Relaxed structures: InGaN2

One point defect at a time was put into InGaN2: In vacancy (site 1 of 2); Cu interstitial. The perfect cell has 32 atoms. Its lattice was held, and the atoms relaxed.

InGaN2 (Cc), relaxed in r2SCAN+D3(BJ):
{"group": "Cc", "cell": {"a": 6.739, "b": 11.597, "c": 5.416, "beta": 90.17}, "sites": [["Ga", "4a", 0.255, 0.0821, 0.4967], ["Ga", "4a", 0.4961, 0.165, 0.9992], ["In", "4a", 0.0067, 0.1675, 0.9976], ["In", "4a", 0.2449, 0.4142, 0.9979], ["N", "4a", 0.0165, 0.1712, 0.3974], ["N", "4a", 0.2348, 0.4103, 0.3926], ["N", "4a", 0.2657, 0.0778, 0.8618], ["N", "4a", 0.4802, 0.1617, 0.3568]]}

A neutral In vacancy (site 1 of 2) in InGaN2 (Cc), 32-atom cell, spin-polarized, relaxed in r2SCAN:
31
Lattice="-6.7631 0 0.0112 3.3725 -5.8142 5.4237 3.3725 5.8142 5.4237" pbc="T T T"
N -3.575 1.762 1.865
N -4.959 -0.878 1.975
N -1.814 -0.996 2.099
N 0.063 1.976 2.153
Ga -3.396 -1.907 2.709
In 0.026 -1.913 2.671
In -1.775 1.047 2.731
Ga 1.656 0.979 2.711
N -3.489 -1.879 4.641
N -1.597 -4.9 4.665
N 1.778 0.91 4.67
N -0.16 3.915 4.665
N 1.578 -4.758 4.828
N 0.126 -1.977 4.843
N -1.802 1.008 4.864
N -3.271 3.808 5.117
In -3.351 -3.86 5.415
Ga -0.031 -3.861 5.369
Ga 1.743 -0.967 5.392
In 0.024 1.937 5.428
Ga 3.345 1.86 5.431
In 1.627 4.829 5.357
Ga -1.637 4.891 5.411
In -1.697 -1.037 5.491
N 1.958 -0.826 7.323
N 3.258 1.897 7.374
N -1.886 -1.06 7.59
N 0.109 1.995 7.586
In -1.706 0.96 8.123
Ga 1.714 0.954 8.114
Ga 3.31 -1.96 8.156

A neutral In vacancy (site 1 of 2) in InGaN2 (Cc), 32-atom cell, spin-polarized, relaxed in PBEsol:
31
Lattice="-6.7462 0 0.0113 3.364 -5.8049 5.4236 3.364 5.8049 5.4236" pbc="T T T"
N -3.563 1.787 1.878
N -4.943 -0.879 1.978
N -1.803 -1 2.11
N 0.059 1.977 2.156
Ga -3.391 -1.905 2.711
In 0.034 -1.918 2.662
Ga 1.669 0.991 2.707
In -1.786 1.054 2.724
N -3.48 -1.881 4.644
N -1.601 -4.897 4.671
N 1.774 0.907 4.67
N -0.151 3.913 4.664
N 1.578 -4.758 4.83
N 0.13 -1.985 4.832
N -1.792 1.005 4.857
N -3.265 3.799 5.126
In -3.342 -3.856 5.426
Ga -0.036 -3.867 5.397
Ga 1.735 -0.962 5.392
In 0.027 1.935 5.421
Ga 3.339 1.873 5.418
In 1.639 4.813 5.37
Ga -1.649 4.869 5.409
In -1.684 -1.036 5.465
N 1.948 -0.814 7.32
N 3.25 1.867 7.373
N -1.894 -1.04 7.561
N 0.107 1.994 7.578
Ga 1.695 0.947 8.126
In -1.692 0.964 8.136
Ga 3.293 -1.954 8.155

A neutral In vacancy (site 1 of 2) in InGaN2 (Cc), 32-atom cell, spin-polarized, relaxed in r2SCAN+D3(BJ):
31
Lattice="-6.7392 0 0.0099 3.3616 -5.7986 5.4112 3.3616 5.7986 5.4112" pbc="T T T"
N -3.563 1.767 1.862
N -4.941 -0.874 1.967
N -1.806 -0.992 2.089
N 0.062 1.97 2.148
Ga -3.385 -1.9 2.702
In 0.026 -1.909 2.663
In -1.771 1.046 2.725
Ga 1.65 0.977 2.705
N -3.474 -1.872 4.63
N -1.591 -4.886 4.654
N 1.772 0.905 4.659
N -0.158 3.904 4.654
N 1.573 -4.744 4.817
N 0.128 -1.972 4.829
N -1.793 1.002 4.853
N -3.255 3.797 5.091
In 1.627 4.815 5.339
In -3.338 -3.849 5.403
Ga -0.032 -3.849 5.358
Ga 1.735 -0.964 5.38
In 0.026 1.932 5.417
Ga 3.334 1.857 5.414
Ga -1.631 4.879 5.395
In -1.687 -1.036 5.482
N 1.944 -0.828 7.311
N 3.246 1.888 7.354
N -1.867 -1.064 7.579
N 0.109 1.992 7.569
Ga 3.302 -1.957 8.138
In -1.698 0.955 8.104
Ga 1.705 0.952 8.097

A neutral Cu interstitial in InGaN2 (Cc), 32-atom cell, relaxed in r2SCAN:
33
Lattice="-6.7631 0 0.0112 3.3725 -5.8142 5.4237 3.3725 5.8142 5.4237" pbc="T T T"
N -5.035 -0.807 1.998
N -3.498 1.84 1.977
N 0.124 1.939 2.146
N -1.801 -1.148 2.153
In -1.707 0.926 2.656
Ga -5.048 0.983 2.731
In 0.129 -1.945 2.791
Ga -3.559 -1.752 2.797
N -0.14 3.926 4.627
N -3.53 -1.893 4.704
N 1.764 0.868 4.7
N -1.534 -4.998 4.771
N -1.845 0.944 4.786
N 1.61 -4.824 4.905
N 0.127 -2.038 4.925
N -3.255 3.753 4.931
In -0.063 1.907 5.308
In -3.309 -3.899 5.405
In -1.717 -1.053 5.449
Ga 1.716 -0.98 5.445
Ga 3.358 1.842 5.403
In 1.661 4.751 5.42
Ga 0.007 -3.928 5.481
Ga -1.66 4.775 5.485
N 1.845 -1.084 7.4
N 3.28 1.813 7.394
N -0.354 2.309 7.425
Cu 1.473 2.427 7.37
N -1.764 -1.095 7.588
Ga 3.415 -2.034 8.133
In 0.057 -2.016 8.187
In -1.663 0.921 8.205
Ga 2.064 0.523 8.34

A neutral Cu interstitial in InGaN2 (Cc), 32-atom cell, relaxed in PBEsol:
33
Lattice="-6.7462 0 0.0113 3.364 -5.8049 5.4236 3.364 5.8049 5.4236" pbc="T T T"
N -5.024 -0.809 1.998
N -3.487 1.837 1.978
N 0.121 1.937 2.141
N -1.794 -1.145 2.151
In -1.7 0.924 2.658
Ga -5.038 0.98 2.733
In 0.131 -1.943 2.799
Ga -3.549 -1.753 2.801
N -0.14 3.92 4.626
N -3.521 -1.892 4.708
N 1.757 0.866 4.699
N -1.535 -4.988 4.775
N -1.839 0.941 4.782
N 1.606 -4.821 4.902
N 0.125 -2.036 4.926
N -3.248 3.748 4.925
In -0.064 1.905 5.309
In -3.303 -3.894 5.407
Ga 1.708 -0.975 5.448
Ga 3.347 1.841 5.403
In 1.657 4.74 5.423
Ga 0.005 -3.923 5.482
In -1.712 -1.051 5.45
Ga -1.659 4.767 5.485
N 1.832 -1.079 7.4
N 3.28 1.812 7.392
N -0.342 2.295 7.426
Cu 1.481 2.443 7.354
N -1.758 -1.093 7.583
Ga 3.403 -2.028 8.132
In 0.055 -2.014 8.19
In -1.656 0.915 8.209
Ga 2.053 0.529 8.342

A neutral Cu interstitial in InGaN2 (Cc), 32-atom cell, relaxed in r2SCAN+D3(BJ):
33
Lattice="-6.7392 0 0.0099 3.3616 -5.7986 5.4112 3.3616 5.7986 5.4112" pbc="T T T"
N -5.017 -0.802 1.991
N -3.485 1.836 1.972
N -1.792 -1.146 2.148
N 0.124 1.935 2.14
In -1.699 0.923 2.647
Ga -5.03 0.982 2.725
In 0.133 -1.942 2.785
Ga -3.546 -1.744 2.791
N -0.14 3.916 4.614
N -3.517 -1.888 4.692
N 1.759 0.865 4.689
N -1.528 -4.984 4.759
N -1.839 0.94 4.772
N 1.605 -4.812 4.895
N 0.128 -2.034 4.913
N -3.241 3.741 4.92
In -0.063 1.901 5.295
In -3.295 -3.889 5.391
In -1.709 -1.051 5.436
Ga 1.709 -0.976 5.433
Ga 3.347 1.836 5.392
In 1.656 4.737 5.408
Ga 0.007 -3.918 5.469
Ga -1.653 4.763 5.472
Cu 1.468 2.425 7.349
N 1.839 -1.08 7.381
N 3.272 1.806 7.377
N -0.357 2.306 7.405
N -1.755 -1.093 7.57
Ga 3.403 -2.028 8.113
In 0.061 -2.01 8.17
In -1.654 0.916 8.188
Ga 2.058 0.523 8.319
